Na2TlBiIBr5 (P1)

Na2TlBiIBr5 was built from Na2TlBiI6 (R3) by replacing 83.3% of the I by Br in an ordered pattern.

Our DFT code relaxed the cell in r2SCAN, with our DFT code's soft PAW datasets, plane waves to 500 eV, Gaussian smearing of 0.02 eV. That geometry also served for the hybrid HSE06 (VASP). A copy was also relaxed with PBEsol (our DFT code).

Computing times, on virtual CPUs of a shared AMD EPYC server
Method | k-points | One run
r2SCAN (our DFT code) | 4×4×4 | 2.4 min on 1 CPU
PBEsol (our DFT code) | 4×4×4 | 90 s on 1 CPU
r2SCAN+D4 (our DFT code) | 4×4×4 | 74 s on 1 CPU
HSE06 (VASP) | 2×2×2 | not given
One run is the wall time to compute the 10-atom cell from scratch, at fixed geometry with those k-points, plus any analysis of its bands, orbitals and charges, which differs between methods.

Spin-orbit coupling is left out of the properties listed below, though the crystal holds Bi, I and Tl. The formation energy's elemental references include the Br2 molecule and the I2 molecule.

data_Na2TlBiIBr5
_symmetry_space_group_name_H-M 'P1'
_symmetry_Int_Tables_number 1
_cell_length_a 7.556
_cell_length_b 7.622
_cell_length_c 8.211
_cell_angle_alpha 62.67
_cell_angle_beta 64.18
_cell_angle_gamma 61.34
loop_
_atom_site_label
_atom_site_fract_x
_atom_site_fract_y
_atom_site_fract_z
Na1 0.9778 0.0063 0.013
Na2 0.526 0.5086 0.4406
Br1 0.252 0.9212 0.2344
Br2 0.5846 0.2323 0.2521
Br3 0.9351 0.5763 0.2482
Br4 0.138 0.3598 0.7694
Br5 0.7067 0.1505 0.7738
I1 0.3632 0.7478 0.7505
Tl1 0.8381 0.8116 0.5694
Bi1 0.3187 0.326 0.0277

Property | Method and value
Band gap (eV) | r2SCAN gives 3.03, HSE06 gives 3.43, PBEsol gives 2.48
Formation energy (eV/atom) | r2SCAN gives −1.305, PBEsol gives −1.160
Volume per atom (Å³) | r2SCAN gives 35.43, PBEsol gives 34.53
Mean static permittivity | r2SCAN gives 12.0, PBEsol gives 12.1
Bulk modulus (GPa) | PBEsol gives 16

At 0 K, r2SCAN finds no imaginary vibration at the zone centre. Its r2SCAN energy of mixing from Na2TlBiI6 and Na2TlBiBr6 in the R3 structure is +6 meV/atom.